Relaxed structures: Bi4SeTe5

Sheets with different numbers of (001) layers were taken from layered Bi4SeTe5, stacked as in the bulk. Indices refer to the conventional cell of the ordered crystal (P2/m). On the hexagonal axes of the simpler crystal in which Se and Te aren't told apart, (001) is of the type {0001}. Each sheet stands free in vacuum, and its atoms and in-plane lattice relaxed.

Bi4SeTe5 (P2/m), relaxed in PBE+D3(BJ) (GPAW):
{"group": "P2/m", "cell": {"a": 7.496, "b": 4.33, "c": 10.396, "beta": 103.44}, "sites": [["Bi", "2m", 0.3909, 0, 0.1963], ["Bi", "2n", 0.0971, 0.5, 0.8141], ["Se", "1a", 0, 0, 0], ["Te", "1e", 0.5, 0.5, 0], ["Te", "2m", 0.2139, 0, 0.6426], ["Te", "2n", 0.2845, 0.5, 0.3715]]}

A sheet of Bi4SeTe5 (P2/m), 1 layer, relaxed in PBE+D3(BJ) (GPAW):
10
Lattice="7.4469 0 0 0 4.3007 0 0 0 20.5139" pbc="T T F"
Te 6.216 2.15 6.47
Te 2.459 0 6.612
Bi 5.012 0 8.258
Bi 1.173 2.15 8.352
Se 0 0 10.257
Te 3.723 2.15 10.257
Bi 6.274 2.15 12.162
Bi 2.435 0 12.256
Te 4.988 0 13.902
Te 1.231 2.15 14.044

A sheet of Bi4SeTe5 (P2/m), 2 layers, relaxed in PBE+D3(BJ) (GPAW):
20
Lattice="7.4652 0 0 0 4.3167 0 0 0 30.6251" pbc="T T F"
Te 6.25 2.158 6.503
Te 2.487 0 6.643
Bi 5.048 0 8.285
Bi 1.199 2.158 8.372
Se 0.022 0 10.275
Te 3.752 2.158 10.277
Bi 6.313 2.158 12.161
Bi 2.466 0 12.267
Te 5.031 0 13.911
Te 1.254 2.158 14.053
Te 3.804 2.158 16.572
Te 0.028 0 16.714
Bi 2.592 0 18.358
Bi 6.211 2.158 18.465
Te 1.306 2.158 20.348
Se 5.036 0 20.35
Bi 0.011 0 22.34
Bi 3.86 2.158 22.253
Te 2.571 0 23.982
Te 6.274 2.158 24.123
